Monoclinic SnGe2Si3N8 from first principles

The starting structure is that of Ge3N4 (Fd-3m), with 1/2 of the Ge replaced by Si and 1/6 of the Ge replaced by Sn in one ordered arrangement.

Structure relaxed by PBEsol in our DFT code. Also run on that structure: the hybrid HSE06@PBE (GPAW) and GLLB-SC (GPAW). Relaxed separately: the machine-learned potential PET-OMat-S.

Computing times, on virtual CPUs of a shared Intel Xeon (Granite Rapids) server
Method | k-points | One run
PBEsol (our DFT code) | 5×5×5 | not given
GLLB-SC (GPAW) | 5×5×5 | 3.5 min on 2 CPUs
HSE06@PBE (GPAW) | 3×3×3 | 5.5 min on 2 CPUs
PET-OMat-S | n/a | under 1 s on 1 CPU
One run is the wall time to compute the 14-atom cell from scratch, at fixed geometry with those k-points, plus any analysis of its bands, orbitals and charges, which differs between methods.

data_SnGe2Si3N8
_symmetry_space_group_name_H-M 'C2/m'
_symmetry_Int_Tables_number 12
_cell_length_a 9.955
_cell_length_b 5.729
_cell_length_c 5.781
_cell_angle_alpha 90
_cell_angle_beta 125.07
_cell_angle_gamma 90
loop_
_atom_site_label
_atom_site_fract_x
_atom_site_fract_y
_atom_site_fract_z
N1 0.2586 0 0.2608
N2 0.0038 0.256 0.2733
N3 0.2449 0 0.7311
Si1 0 0.5 0.5
Si2 0.123 0 0.8643
Ge1 0.25 0.25 0.5
Sn1 0 0.5 0

Sn has 6 N at 2.08 to 2.09 Å; Ge has 6 N at 1.98 to 2.03 Å.

At 0 K, PBEsol finds no imaginary vibration at the zone centre.

Property | Method and value
Band gap (eV) | PBEsol gives 1.23, HSE06@PBE gives 2.49, GLLB-SC gives 2.86
Formation energy (eV/atom) | PBEsol gives −0.430, PET-OMat-S gives −0.314
Volume per atom (Å³) | PBEsol gives 9.64, PET-OMat-S gives 9.86
Bulk modulus (GPa) | PBEsol gives 255, PET-OMat-S gives 230
Harmonic-mean electron mass (m_e) | PBEsol gives 0.335, GLLB-SC gives 0.359
Harmonic-mean hole mass (m_e) | PBEsol gives 0.65, GLLB-SC gives 0.76

In PBEsol the gap is direct; the valence edge is mainly N p. In VASP, PBEsol gives a formation energy of −0.472 eV/atom.